Relaxed structures: Cs3CdH5

In Cs3CdH5, one Cd atom in 4 was replaced by Al, Cu or Ga. All runs used one cell of 36 atoms, in which the atoms and the lattice relaxed.

Cs3CdH5 (I4/mcm), relaxed in r2SCAN+rVV10:
{"group": "I4/mcm", "cell": {"a": 8.239, "c": 12.589}, "sites": [["Cd", "4b", 0, 0.5, 0.25], ["Cs", "4a", 0, 0, 0.25], ["Cs", "8h", 0.1788, 0.3212, 0], ["H", "4c", 0, 0, 0], ["H", "16l", 0.1264, 0.3736, 0.3366]]}

Al substituting for Cd in Cs3CdH5 (I4/mcm), 1 in 4, relaxed in r2SCAN:
{"group": "P-42m", "cell": {"a": 8.368, "c": 12.733}, "sites": [["Al", "1c", 0, 0, 0.5], ["Cd", "1a", 0, 0, 0], ["Cd", "1b", 0.5, 0.5, 0.5], ["Cd", "1d", 0.5, 0.5, 0], ["Cs", "2e", 0, 0.5, 0], ["Cs", "2f", 0, 0.5, 0.5], ["Cs", "4n", 0.1831, 0.1831, 0.7565], ["Cs", "4n", 0.3204, 0.3204, 0.2496], ["H", "4m", 0, 0.5, 0.252], ["H", "4n", 0.1118, 0.1118, 0.4231], ["H", "4n", 0.1241, 0.1241, 0.0871], ["H", "4n", 0.3737, 0.3737, 0.5845], ["H", "4n", 0.3759, 0.3759, 0.9135]]}

Al substituting for Cd in Cs3CdH5 (I4/mcm), 1 in 4, relaxed in PBEsol:
{"group": "P-42m", "cell": {"a": 8.201, "c": 12.51}, "sites": [["Al", "1c", 0, 0, 0.5], ["Cd", "1a", 0, 0, 0], ["Cd", "1b", 0.5, 0.5, 0.5], ["Cd", "1d", 0.5, 0.5, 0], ["Cs", "2e", 0, 0.5, 0], ["Cs", "2f", 0, 0.5, 0.5], ["Cs", "4n", 0.1829, 0.1829, 0.7558], ["Cs", "4n", 0.3206, 0.3206, 0.2492], ["H", "4m", 0, 0.5, 0.2521], ["H", "4n", 0.1152, 0.1152, 0.4215], ["H", "4n", 0.1256, 0.1256, 0.0883], ["H", "4n", 0.372, 0.372, 0.5855], ["H", "4n", 0.3744, 0.3744, 0.9123]]}

Al substituting for Cd in Cs3CdH5 (I4/mcm), 1 in 4, relaxed in r2SCAN+rVV10:
{"group": "P-42m", "cell": {"a": 8.225, "c": 12.619}, "sites": [["Al", "1c", 0, 0, 0.5], ["Cd", "1a", 0, 0, 0], ["Cd", "1b", 0.5, 0.5, 0.5], ["Cd", "1d", 0.5, 0.5, 0], ["Cs", "2e", 0, 0.5, 0], ["Cs", "2f", 0, 0.5, 0.5], ["Cs", "4n", 0.1816, 0.1816, 0.756], ["Cs", "4n", 0.3208, 0.3208, 0.2502], ["H", "4m", 0, 0.5, 0.2521], ["H", "4n", 0.1137, 0.1137, 0.4222], ["H", "4n", 0.1263, 0.1263, 0.0874], ["H", "4n", 0.3712, 0.3712, 0.5845], ["H", "4n", 0.3737, 0.3737, 0.9132]]}

Cu substituting for Cd in Cs3CdH5 (I4/mcm), 1 in 4, spin-polarized, relaxed in r2SCAN:
{"group": "P-42m", "cell": {"a": 8.329, "c": 12.642}, "sites": [["Cd", "1a", 0, 0, 0], ["Cd", "1b", 0.5, 0.5, 0.5], ["Cd", "1d", 0.5, 0.5, 0], ["Cs", "2e", 0, 0.5, 0], ["Cs", "2f", 0, 0.5, 0.5], ["Cs", "4n", 0.1775, 0.1775, 0.7463], ["Cs", "4n", 0.3188, 0.3188, 0.2507], ["Cu", "1c", 0, 0, 0.5], ["H", "4m", 0, 0.5, 0.2518], ["H", "4n", 0.1025, 0.1025, 0.4149], ["H", "4n", 0.1249, 0.1249, 0.0869], ["H", "4n", 0.3747, 0.3747, 0.5858], ["H", "4n", 0.3754, 0.3754, 0.9128]]}

Cu substituting for Cd in Cs3CdH5 (I4/mcm), 1 in 4, spin-polarized, relaxed in PBEsol:
{"group": "P-42m", "cell": {"a": 8.155, "c": 12.409}, "sites": [["Cd", "1a", 0, 0, 0], ["Cd", "1b", 0.5, 0.5, 0.5], ["Cd", "1d", 0.5, 0.5, 0], ["Cs", "2e", 0, 0.5, 0], ["Cs", "2f", 0, 0.5, 0.5], ["Cs", "4n", 0.1766, 0.1766, 0.7447], ["Cs", "4n", 0.3187, 0.3187, 0.2512], ["Cu", "1c", 0, 0, 0.5], ["H", "4m", 0, 0.5, 0.2514], ["H", "4n", 0.1051, 0.1051, 0.4134], ["H", "4n", 0.1265, 0.1265, 0.0882], ["H", "4n", 0.3733, 0.3733, 0.5873], ["H", "4n", 0.3738, 0.3738, 0.9115]]}

Cu substituting for Cd in Cs3CdH5 (I4/mcm), 1 in 4, spin-polarized, relaxed in r2SCAN+rVV10:
{"group": "P-42m", "cell": {"a": 8.189, "c": 12.52}, "sites": [["Cd", "1a", 0, 0, 0], ["Cd", "1b", 0.5, 0.5, 0.5], ["Cd", "1d", 0.5, 0.5, 0], ["Cs", "2e", 0, 0.5, 0], ["Cs", "2f", 0, 0.5, 0.5], ["Cs", "4n", 0.1767, 0.1767, 0.7462], ["Cs", "4n", 0.3191, 0.3191, 0.2515], ["Cu", "1c", 0, 0, 0.5], ["H", "4m", 0, 0.5, 0.2514], ["H", "4n", 0.1052, 0.1052, 0.4149], ["H", "4n", 0.1271, 0.1271, 0.087], ["H", "4n", 0.3725, 0.3725, 0.586], ["H", "4n", 0.3733, 0.3733, 0.9124]]}

Ga substituting for Cd in Cs3CdH5 (I4/mcm), 1 in 4, relaxed in r2SCAN:
{"group": "P-42m", "cell": {"a": 8.373, "c": 12.716}, "sites": [["Cd", "1a", 0, 0, 0], ["Cd", "1b", 0.5, 0.5, 0.5], ["Cd", "1d", 0.5, 0.5, 0], ["Cs", "2e", 0, 0.5, 0], ["Cs", "2f", 0, 0.5, 0.5], ["Cs", "4n", 0.1838, 0.1838, 0.7554], ["Cs", "4n", 0.3206, 0.3206, 0.2484], ["Ga", "1c", 0, 0, 0.5], ["H", "4m", 0, 0.5, 0.253], ["H", "4n", 0.1098, 0.1098, 0.4264], ["H", "4n", 0.1238, 0.1238, 0.0875], ["H", "4n", 0.3737, 0.3737, 0.5846], ["H", "4n", 0.3761, 0.3761, 0.9131]]}

Ga substituting for Cd in Cs3CdH5 (I4/mcm), 1 in 4, relaxed in PBEsol:
{"group": "P-42m", "cell": {"a": 8.208, "c": 12.492}, "sites": [["Cd", "1a", 0, 0, 0], ["Cd", "1b", 0.5, 0.5, 0.5], ["Cd", "1d", 0.5, 0.5, 0], ["Cs", "2e", 0, 0.5, 0], ["Cs", "2f", 0, 0.5, 0.5], ["Cs", "4n", 0.1832, 0.1832, 0.7549], ["Cs", "4n", 0.3208, 0.3208, 0.2483], ["Ga", "1c", 0, 0, 0.5], ["H", "4m", 0, 0.5, 0.2528], ["H", "4n", 0.1127, 0.1127, 0.4249], ["H", "4n", 0.1253, 0.1253, 0.0886], ["H", "4n", 0.3721, 0.3721, 0.5856], ["H", "4n", 0.3746, 0.3746, 0.912]]}

Ga substituting for Cd in Cs3CdH5 (I4/mcm), 1 in 4, relaxed in r2SCAN+rVV10:
{"group": "P-42m", "cell": {"a": 8.231, "c": 12.592}, "sites": [["Cd", "1a", 0, 0, 0], ["Cd", "1b", 0.5, 0.5, 0.5], ["Cd", "1d", 0.5, 0.5, 0], ["Cs", "2e", 0, 0.5, 0], ["Cs", "2f", 0, 0.5, 0.5], ["Cs", "4n", 0.1822, 0.1822, 0.7547], ["Cs", "4n", 0.3209, 0.3209, 0.249], ["Ga", "1c", 0, 0, 0.5], ["H", "4m", 0, 0.5, 0.2531], ["H", "4n", 0.1117, 0.1117, 0.4256], ["H", "4n", 0.126, 0.126, 0.0878], ["H", "4n", 0.3714, 0.3714, 0.5846], ["H", "4n", 0.374, 0.374, 0.9127]]}
